ZrTiMo2Si8 (Pm)

ZrTiMo2Si8 was derived from HfTiMo2Si8 (Pm; itself made from TiSi2 by substitution) by replacing Hf by Zr.

Our DFT code relaxed the cell in r2SCAN, with our DFT code's soft PAW datasets, plane waves to 500 eV, Gaussian smearing of 0.1 eV. A copy was also relaxed with PBEsol (our DFT code) and the machine-learned potential PET-OMAD-S.

Computing times, on virtual CPUs of a shared Intel Xeon (Granite Rapids) server
Method | k-points | One run
r2SCAN (our DFT code) | 5×9×5 | 2.7 min on 2 CPUs
r2SCAN (VASP) | 5×9×5 | not given
PBEsol (our DFT code) | 5×9×5 | 2.5 min on 1 CPU
r2SCAN+rVV10 (VASP) | 5×9×5 | not given
PET-OMAD-S | n/a | under 1 s on 1 CPU
One run is the wall time to compute the 12-atom cell from scratch, at fixed geometry with those k-points, plus any analysis of its bands, orbitals and charges, which differs between methods.

A machine-learned potential finds that this structure, once disturbed, distorts and gains at least 10 meV per atom. The density of states is a broadened average over interpolated bands, and can be 20% or more from the value at the Fermi level itself.

Monoclinic, Pm (No. 6), with a = 7.090 Å, b = 3.536 Å, c = 7.308 Å, β = 103.6°
Si 1a (0.719, 0, 0.877), 1b (0.798, 1/2, 0.104), 1a (0.879, 0, 0.509), 1b (0.628, 1/2, 0.509), 1a (0.214, 0, 0.878), 1b (0.260, 1/2, 0.105), 1a (0.375, 0, 0.506), 1b (0.125, 1/2, 0.507)
Ti 1b (0.947, 1/2, 0.786)
Mo 1a (0.066, 0, 0.243), 1b (0.435, 1/2, 0.769)
Zr 1a (0.553, 0, 0.207)

Method | Formation energy (eV/atom) | Volume per atom (Å³) | Bulk modulus (GPa) | Density of states within 0.4 eV of E_F (states/eV per atom)
r2SCAN | −0.339 | 14.84 | n/a | 0.38
PBEsol | −0.458 | 14.55 | n/a | 0.42
PET-OMAD-S | −0.485 | 14.38 | 147 | n/a

It has no band gap in r2SCAN.

At 0 K, PET-OMAD-S finds it unstable, with imaginary vibration in a supercell of 48 atoms (down to 89i cm⁻¹).